Relaxed structures: CrNi2

Films of CrNi2 with (001) faces were cut to different thicknesses. Each has the bulk's composition, and bare surfaces. The in-plane lattice was held at the bulk's, and all atoms relaxed.

CrNi2 (I4/mmm), relaxed in r2SCAN (our DFT code):
{"group": "I4/mmm", "cell": {"a": 2.437, "c": 10.724}, "sites": [["Cr", "2a", 0, 0, 0], ["Ni", "4e", 0, 0, 0.3342]]}

CrNi2 (I4/mmm), relaxed in PBEsol (our DFT code):
{"group": "I4/mmm", "cell": {"a": 2.436, "c": 10.649}, "sites": [["Cr", "2a", 0, 0, 0], ["Ni", "4e", 0, 0, 0.3346]]}

CrNi2 (I4/mmm), relaxed in LDA (SIESTA):
{"group": "I4/mmm", "cell": {"a": 2.415, "c": 10.514}, "sites": [["Cr", "2a", 0, 0, 0], ["Ni", "4e", 0, 0, 0.3348]]}

The (001) surface of CrNi2 (I4/mmm), 5.3 Å film, relaxed in r2SCAN (our DFT code):
3
Lattice="2.437 0 0 0 2.437 0 0 0 16.5256" pbc="T T F"
Ni 0 0 6.566
Cr 1.218 1.218 8.263
Ni 0 0 9.96

The (001) surface of CrNi2 (I4/mmm), 5.3 Å film, relaxed in PBEsol (our DFT code):
3
Lattice="2.4357 0 0 0 2.4357 0 0 0 16.5256" pbc="T T F"
Ni 0 0 6.578
Cr 1.218 1.218 8.263
Ni 0 0 9.947

The (001) surface of CrNi2 (I4/mmm), 5.3 Å film, relaxed in LDA (SIESTA):
3
Lattice="2.4153 0 0 0 2.4153 0 0 0 16.5256" pbc="T T F"
Ni 0 0 6.602
Cr 1.208 1.208 8.263
Ni 0 0 9.923

The (001) surface of CrNi2 (I4/mmm), 10.7 Å film, relaxed in r2SCAN (our DFT code):
6
Lattice="2.437 0 0 0 2.437 0 0 0 21.8509" pbc="T T F"
Ni 0 0 6.545
Cr 1.218 1.218 8.246
Ni 0 0 10.023
Ni 1.218 1.218 11.828
Cr 0 0 13.605
Ni 1.218 1.218 15.306

The (001) surface of CrNi2 (I4/mmm), 10.7 Å film, relaxed in PBEsol (our DFT code):
6
Lattice="2.4357 0 0 0 2.4357 0 0 0 21.8509" pbc="T T F"
Ni 0 0 6.577
Cr 1.218 1.218 8.264
Ni 0 0 10.025
Ni 1.218 1.218 11.826
Cr 0 0 13.587
Ni 1.218 1.218 15.274

The (001) surface of CrNi2 (I4/mmm), 10.7 Å film, relaxed in LDA (SIESTA):
6
Lattice="2.4153 0 0 0 2.4153 0 0 0 21.8509" pbc="T T F"
Ni 0 0 6.636
Cr 1.208 1.208 8.299
Ni 0 0 10.034
Ni 1.208 1.208 11.817
Cr 0 0 13.552
Ni 1.208 1.208 15.215

The (001) surface of CrNi2 (I4/mmm), 16.0 Å film, relaxed in r2SCAN (our DFT code):
9
Lattice="2.437 0 0 0 2.437 0 0 0 27.1762" pbc="T T F"
Ni 0 0 6.525
Cr 1.218 1.218 8.227
Ni 0 0 10.006
Ni 1.218 1.218 11.813
Cr 0 0 13.588
Ni 1.218 1.218 15.363
Ni 0 0 17.17
Cr 1.218 1.218 18.949
Ni 0 0 20.651

The (001) surface of CrNi2 (I4/mmm), 16.0 Å film, relaxed in PBEsol (our DFT code):
9
Lattice="2.4357 0 0 0 2.4357 0 0 0 27.1762" pbc="T T F"
Ni 0 0 6.575
Cr 1.218 1.218 8.264
Ni 0 0 10.027
Ni 1.218 1.218 11.829
Cr 0 0 13.588
Ni 1.218 1.218 15.347
Ni 0 0 17.15
Cr 1.218 1.218 18.912
Ni 0 0 20.601

The (001) surface of CrNi2 (I4/mmm), 16.0 Å film, relaxed in LDA (SIESTA):
9
Lattice="2.4153 0 0 0 2.4153 0 0 0 27.1762" pbc="T T F"
Ni 0 0 6.669
Cr 1.208 1.208 8.332
Ni 0 0 10.069
Ni 1.208 1.208 11.853
Cr 0 0 13.588
Ni 1.208 1.208 15.323
Ni 0 0 17.107
Cr 1.208 1.208 18.844
Ni 0 0 20.507

The (001) surface of CrNi2 (I4/mmm), 21.3 Å film, relaxed in r2SCAN (our DFT code):
12
Lattice="2.437 0 0 0 2.437 0 0 0 32.5014" pbc="T T F"
Ni 0 0 6.507
Cr 1.218 1.218 8.209
Ni 0 0 9.987
Ni 1.218 1.218 11.793
Cr 0 0 13.57
Ni 1.218 1.218 15.346
Ni 0 0 17.155
Cr 1.218 1.218 18.932
Ni 0 0 20.708
Ni 1.218 1.218 22.514
Cr 0 0 24.292
Ni 1.218 1.218 25.995

The (001) surface of CrNi2 (I4/mmm), 21.3 Å film, relaxed in PBEsol (our DFT code):
12
Lattice="2.4357 0 0 0 2.4357 0 0 0 32.5014" pbc="T T F"
Ni 0 0 6.576
Cr 1.218 1.218 8.265
Ni 0 0 10.027
Ni 1.218 1.218 11.829
Cr 0 0 13.588
Ni 1.218 1.218 15.349
Ni 0 0 17.153
Cr 1.218 1.218 18.913
Ni 0 0 20.673
Ni 1.218 1.218 22.475
Cr 0 0 24.237
Ni 1.218 1.218 25.925

The (001) surface of CrNi2 (I4/mmm), 21.3 Å film, relaxed in LDA (SIESTA):
12
Lattice="2.4153 0 0 0 2.4153 0 0 0 32.5014" pbc="T T F"
Ni 0 0 6.706
Cr 1.208 1.208 8.369
Ni 0 0 10.106
Ni 1.208 1.208 11.888
Cr 0 0 13.623
Ni 1.208 1.208 15.36
Ni 0 0 17.142
Cr 1.208 1.208 18.878
Ni 0 0 20.613
Ni 1.208 1.208 22.395
Cr 0 0 24.132
Ni 1.208 1.208 25.795
